Relaxed structures: BaSrAu4

The outermost plane of Au on both faces of a (100) film of BaSrAu4 was replaced by Ni, Cu or Ag. The film has 18 atoms in its cell. They relaxed, at the in-plane lattice that an earlier step gave it.

A (100) film of BaSrAu4, about 7 Å thick ({11-20} on the underlying hexagonal axes), relaxed in PBEsol:
18
Lattice="7.9675 0 0 0 8.2642 0 0 0 17.7251" pbc="T T F"
Au 1.922 1.356 6.549
Au 6.046 1.356 6.549
Ba 3.984 4.132 6.479
Au 1.922 6.908 6.549
Au 6.046 6.908 6.549
Sr 0 4.132 6.89
Ba 0 0 8.863
Sr 3.984 0 8.863
Au 2.147 2.778 8.863
Au 5.82 2.778 8.863
Au 2.147 5.487 8.863
Au 5.82 5.487 8.863
Sr 0 4.132 10.835
Au 1.922 1.356 11.176
Au 6.046 1.356 11.176
Ba 3.984 4.132 11.246
Au 1.922 6.908 11.176
Au 6.046 6.908 11.176

A (100) film of BaSrAu4, about 7 Å thick ({11-20} on the underlying hexagonal axes), with Ni for the outermost Au, spin-polarized, relaxed in PBEsol:
18
Lattice="7.9675 0 0 0 8.2642 0 0 0 17.7668" pbc="T T F"
Ba 3.984 4.132 6.59
Ni 2.805 1.179 6.752
Ni 5.162 1.179 6.752
Ni 2.805 7.085 6.752
Ni 5.162 7.085 6.752
Sr 0 4.132 7.048
Ba 0 0 8.883
Sr 3.984 0 8.883
Au 2.107 2.556 8.883
Au 5.861 2.556 8.883
Au 2.107 5.709 8.883
Au 5.861 5.709 8.883
Sr 0 4.132 10.719
Ni 2.805 1.179 11.015
Ni 5.162 1.179 11.015
Ni 2.805 7.085 11.015
Ni 5.162 7.085 11.015
Ba 3.984 4.132 11.177

A (100) film of BaSrAu4, about 7 Å thick ({11-20} on the underlying hexagonal axes), with Cu for the outermost Au, relaxed in PBEsol:
18
Lattice="7.9675 0 0 0 8.2642 0 0 0 17.7668" pbc="T T F"
Ba 3.984 4.132 6.654
Cu 2.049 1.209 6.807
Cu 5.919 1.209 6.807
Cu 2.049 7.055 6.807
Cu 5.919 7.055 6.807
Sr 0 4.132 6.957
Ba 0 0 8.883
Sr 3.984 0 8.883
Au 2.063 2.703 8.883
Au 5.905 2.703 8.883
Au 2.063 5.561 8.883
Au 5.905 5.561 8.883
Sr 0 4.132 10.81
Cu 2.049 1.209 10.96
Cu 5.919 1.209 10.96
Cu 2.049 7.055 10.96
Cu 5.919 7.055 10.96
Ba 3.984 4.132 11.112

A (100) film of BaSrAu4, about 7 Å thick ({11-20} on the underlying hexagonal axes), with Ag for the outermost Au, relaxed in PBEsol:
18
Lattice="7.9675 0 0 0 8.2642 0 0 0 17.7668" pbc="T T F"
Ag 1.656 1.37 6.472
Ag 6.312 1.37 6.472
Ag 1.656 6.894 6.472
Ag 6.312 6.894 6.472
Ba 3.984 4.132 6.594
Sr 0 4.132 6.963
Ba 0 0 8.883
Sr 3.984 0 8.883
Au 2.123 2.712 8.883
Au 5.844 2.712 8.883
Au 2.123 5.552 8.883
Au 5.844 5.552 8.883
Sr 0 4.132 10.803
Ba 3.984 4.132 11.173
Ag 1.656 1.37 11.295
Ag 6.312 1.37 11.295
Ag 1.656 6.894 11.295
Ag 6.312 6.894 11.295
